Relaxed structures: MgHgSe2

In MgHgSe2, one Se atom in 16 was replaced by S or Sb. All runs used one cell of 32 atoms, in which the atoms and the lattice relaxed.

S substituting for Se in MgHgSe2 (P-4m2), 1 in 16, relaxed in PBE (VASP):
{"group": "Fmm2", "cell": {"a": 17.385, "b": 17.39, "c": 12.067}, "sites": [["Hg", "8c", 0, 0.1221, 0.1213], ["Hg", "8c", 0, 0.1257, 0.6248], ["Hg", "16e", 0.2492, 0.1242, 0.6255], ["Mg", "8d", 0.1193, 0, 0.8804], ["Mg", "8d", 0.1256, 0, 0.3749], ["Mg", "16e", 0.1251, 0.2498, 0.3742], ["S", "4a", 0, 0, 0.9929], ["Se", "4a", 0, 0, 0.4921], ["Se", "8b", 0.25, 0.25, 0.4926], ["Se", "8c", 0, 0.249, 0.9917], ["Se", "8d", 0.2483, 0, 0.9911], ["Se", "16e", 0.1243, 0.1245, 0.2564], ["Se", "16e", 0.1244, 0.1241, 0.7593]]}

Sb substituting for Se in MgHgSe2 (P-4m2), 1 in 16, relaxed in PBE (VASP):
{"group": "Fmm2", "cell": {"a": 17.485, "b": 17.518, "c": 12.19}, "sites": [["Hg", "8d", 0.1156, 0, 0.1264], ["Hg", "8d", 0.1255, 0, 0.6254], ["Hg", "16e", 0.1278, 0.2465, 0.1232], ["Mg", "8c", 0, 0.124, 0.8726], ["Mg", "8c", 0, 0.1408, 0.3881], ["Mg", "16e", 0.25, 0.1235, 0.872], ["Sb", "4a", 0, 0, 0.2757], ["Se", "4a", 0, 0, 0.7554], ["Se", "8b", 0.25, 0.25, 0.2587], ["Se", "8c", 0, 0.2466, 0.752], ["Se", "8d", 0.2493, 0, 0.2538], ["Se", "16e", 0.1254, 0.1244, 0.9887], ["Se", "16e", 0.1273, 0.1263, 0.4947]]}
